Relaxed structures: La5Pd2Ga

One point defect at a time was put into La5Pd2Ga: Ga vacancy; Ga interstitial. The perfect cell has 32 atoms. Its lattice was held, and the atoms relaxed.

La5Pd2Ga (Fmmm), relaxed in r2SCAN+SOC:
{"group": "Fmmm", "cell": {"a": 11.542, "b": 11.542, "c": 13.671}, "sites": [["Ga", "8f", 0.25, 0.25, 0.25], ["La", "8e", 0.25, 0.25, 0], ["La", "16m", 0, 0.1626, 0.1451], ["La", "16n", 0.1622, 0, 0.3548], ["Pd", "8g", 0.1294, 0, 0], ["Pd", "8h", 0, 0.1296, 0.5]]}

A neutral Ga vacancy in La5Pd2Ga (Fmmm), 32-atom cell, relaxed in r2SCAN:
{"group": "C222", "cell": {"a": 11.544, "b": 13.668, "c": 11.545}, "sites": [["Ga", "2b", 0, 0.5, 0], ["Ga", "2c", 0, 0.5, 0.5], ["Ga", "2d", 0, 0, 0.5], ["La", "4g", 0, 0.2732, 0], ["La", "4h", 0, 0.2646, 0.5], ["La", "8l", 0.0831, 0.1094, 0.257], ["La", "8l", 0.0938, 0.3969, 0.2505], ["La", "8l", 0.2454, 0.105, 0.588], ["La", "8l", 0.2482, 0.1078, 0.9115], ["Pd", "4k", 0.25, 0.25, 0.1202], ["Pd", "4k", 0.25, 0.25, 0.3795], ["Pd", "8l", 0.1201, 0.2533, 0.753]]}

A neutral Ga vacancy in La5Pd2Ga (Fmmm), 32-atom cell, relaxed in PBEsol:
{"group": "C222", "cell": {"a": 11.331, "b": 13.414, "c": 11.333}, "sites": [["Ga", "2b", 0, 0.5, 0], ["Ga", "2c", 0, 0.5, 0.5], ["Ga", "2d", 0, 0, 0.5], ["La", "4g", 0, 0.2713, 0], ["La", "4h", 0, 0.2632, 0.5], ["La", "8l", 0.0824, 0.1073, 0.2549], ["La", "8l", 0.0919, 0.3978, 0.2501], ["La", "8l", 0.2454, 0.1037, 0.5859], ["La", "8l", 0.2474, 0.106, 0.9116], ["Pd", "4k", 0.25, 0.25, 0.1215], ["Pd", "4k", 0.25, 0.25, 0.3769], ["Pd", "8l", 0.1221, 0.2529, 0.752]]}

A neutral Ga vacancy in La5Pd2Ga (Fmmm), 32-atom cell, relaxed in r2SCAN+SOC:
{"group": "C222", "cell": {"a": 11.542, "b": 13.671, "c": 11.542}, "sites": [["Ga", "2b", 0, 0.5, 0], ["Ga", "2c", 0, 0.5, 0.5], ["Ga", "2d", 0, 0, 0.5], ["La", "4g", 0, 0.2728, 0], ["La", "4h", 0, 0.2644, 0.5], ["La", "8l", 0.0833, 0.1094, 0.2571], ["La", "8l", 0.0936, 0.3969, 0.2506], ["La", "8l", 0.2454, 0.1051, 0.5881], ["La", "8l", 0.2484, 0.1077, 0.9114], ["Pd", "4k", 0.25, 0.25, 0.12], ["Pd", "4k", 0.25, 0.25, 0.3795], ["Pd", "8l", 0.12, 0.2531, 0.753]]}

A neutral Ga interstitial in La5Pd2Ga (Fmmm), 32-atom cell, relaxed in r2SCAN:
33
Lattice="-4.0814 -4.0814 -6.834 -4.0814 -4.0814 6.834 -8.1632 8.1632 0" pbc="T T T"
La -10.822 1.423 -5.07
La -5.431 -1.349 -4.965
Ga -8.175 0.006 -3.593
Ga -12.239 4.07 -3.593
La -6.634 -2.552 -2.243
La -2.406 -1.758 -2.199
La -5.84 1.676 -2.199
La -10.851 -1.257 -2.124
La -13.501 1.394 -2.124
La -9.555 2.69 -2.002
Ga -4.766 -0.684 -0.605
Pd -2.941 1.141 -0.44
Pd -13.299 -1.054 -0.233
Pd -7.074 -5.033 -0.082
Pd -9.115 -2.993 -0.082
Pd -11.198 1.047 -0.142
Pd -7.16 3.058 -0.026
Pd -9.187 5.085 -0.026
La -4.46 -3.841 0.094
La -7.923 -0.378 0.094
Pd -5.616 -1.535 1.792
La -10.975 -1.321 1.753
La -2.624 -1.326 1.811
La -13.566 1.27 1.753
La -5.407 1.457 1.811
La -9.543 2.701 1.799
La -7.427 -3.345 2.86
Ga -4.095 -4 3.279
Ga -8.082 -0.014 3.279
La -5.152 -1.071 4.704
La -10.892 1.353 4.784
La -4.259 -3.888 6.584
La -7.97 -0.177 6.584

A neutral Ga interstitial in La5Pd2Ga (Fmmm), 32-atom cell, relaxed in PBEsol:
33
Lattice="-4.0059 -4.0059 -6.7072 -4.0059 -4.0059 6.7072 -8.0134 8.0134 0" pbc="T T T"
La -10.627 1.393 -4.931
La -5.364 -1.358 -4.847
Ga -8.003 0.023 -3.51
Ga -11.997 4.017 -3.51
La -6.522 -2.516 -2.163
La -2.312 -1.687 -2.167
La -5.694 1.695 -2.167
La -10.644 -1.258 -2.14
La -13.278 1.376 -2.14
La -9.383 2.637 -1.966
Ga -4.673 -0.667 -0.621
Pd -2.875 1.132 -0.443
Pd -13.054 -1.034 -0.272
Pd -11.009 1.011 -0.163
Pd -6.937 -4.94 -0.056
Pd -8.946 -2.931 -0.056
La -4.309 -3.793 0.047
La -7.8 -0.303 0.047
Pd -7.047 2.985 0.036
Pd -9.035 4.973 0.036
Pd -5.546 -1.539 1.702
La -10.775 -1.293 1.736
La -13.313 1.245 1.736
La -2.583 -1.253 1.793
La -5.259 1.424 1.793
La -9.399 2.621 1.844
La -7.335 -3.329 2.81
Ga -4.042 -3.894 3.194
Ga -7.901 -0.035 3.194
La -5.061 -1.055 4.606
La -10.748 1.272 4.7
La -4.118 -3.829 6.451
La -7.836 -0.111 6.451

A neutral Ga interstitial in La5Pd2Ga (Fmmm), 32-atom cell, relaxed in r2SCAN+SOC:
33
Lattice="-4.0808 -4.0808 -6.8355 -4.0808 -4.0808 6.8355 -8.1616 8.1616 0" pbc="T T T"
La -10.818 1.424 -5.072
La -5.433 -1.353 -4.968
Ga -8.174 0.006 -3.594
Ga -12.237 4.069 -3.594
La -6.635 -2.554 -2.242
La -2.407 -1.759 -2.197
La -5.84 1.673 -2.197
La -10.848 -1.256 -2.122
La -13.498 1.394 -2.122
La -9.552 2.69 -2.001
Ga -4.767 -0.687 -0.605
Pd -2.942 1.139 -0.441
Pd -13.296 -1.054 -0.234
Pd -7.074 -5.033 -0.082
Pd -9.114 -2.994 -0.082
Pd -11.196 1.047 -0.141
Pd -7.158 3.059 -0.025
Pd -9.184 5.085 -0.025
La -4.457 -3.841 0.096
La -7.922 -0.376 0.096
Pd -5.614 -1.533 1.793
La -10.973 -1.321 1.754
La -2.624 -1.324 1.81
La -13.563 1.269 1.754
La -5.405 1.457 1.81
La -9.541 2.702 1.799
La -7.424 -3.343 2.852
Ga -4.095 -4 3.28
Ga -8.081 -0.014 3.28
La -5.155 -1.074 4.704
La -10.89 1.353 4.785
La -4.254 -3.889 6.584
La -7.969 -0.173 6.584
